Cu3PtZn (C2/c)

Cu3PtZn was derived from Pd3AuZn (C2/c) by replacing Pd by Cu, then replacing Au by Pt.

Method
Our DFT code relaxed the cell in r2SCAN, with our DFT code's soft PAW datasets, plane waves to 500 eV, Gaussian smearing of 0.1 eV. A copy was also relaxed with the hybrid HSE06 (our DFT code) and PBEsol (our DFT code).

Computing times, on virtual CPUs of a shared Intel Xeon server
Method | k-points | One run
r2SCAN (our DFT code) | 8×8×7 | 3.1 min on 1 CPU
r2SCAN (VASP) | 8×8×7 | not given
PBEsol (our DFT code) | 8×8×7 | 2.8 min on 1 CPU
HSE06 (our DFT code) | 8×8×7 | 2.2 min on 12 CPUs
One run is the wall time to compute the 10-atom cell from scratch, at fixed geometry with those k-points, plus any analysis of its bands, orbitals and charges, which differs between methods.

HSE06 tends to make a metal's bands too wide and its moments too large, so a GGA is often nearer to measurement. The density of states is a broadened average over interpolated bands, and can be 20% or more from the value at the Fermi level itself.

Structure
The crystal is monoclinic (C2/c). Its primitive cell in JSON:
{"lattice_angstrom": [[2.2687, -6.5531, -0.0882], [2.2687, 6.5531, -0.0882], [-1.4248, 0.0, 4.3261]], "species": ["Zn", "Zn", "Cu", "Cu", "Cu", "Cu", "Cu", "Cu", "Pt", "Pt"], "fractional": [[0.3506, 0.6494, 0.25], [0.6494, 0.3506, 0.75], [0.9514, 0.0486, 0.25], [0.0486, 0.9514, 0.75], [0.75, 0.25, 0.25], [0.25, 0.75, 0.75], [0.5466, 0.4534, 0.25], [0.4534, 0.5466, 0.75], [0.1489, 0.8511, 0.25], [0.8511, 0.1489, 0.75]]}

Stability
At 0 K, PBEsol finds no imaginary vibration at the zone centre.

Properties
Formation energy (eV/atom): r2SCAN gives −0.205, HSE06 gives −0.244, PBEsol gives −0.180
Volume per atom (Å³): r2SCAN gives 12.70, HSE06 gives 13.08, PBEsol gives 12.53
Bulk modulus (GPa): PBEsol gives 178
Density of states at E_F (states/eV per atom): r2SCAN gives 0.30, HSE06 gives 0.24, PBEsol gives 0.32
Shear modulus (GPa): PBEsol gives 47
Debye temperature from elasticity (K): PBEsol gives 288

It has no band gap in r2SCAN. It has none in HSE06 either.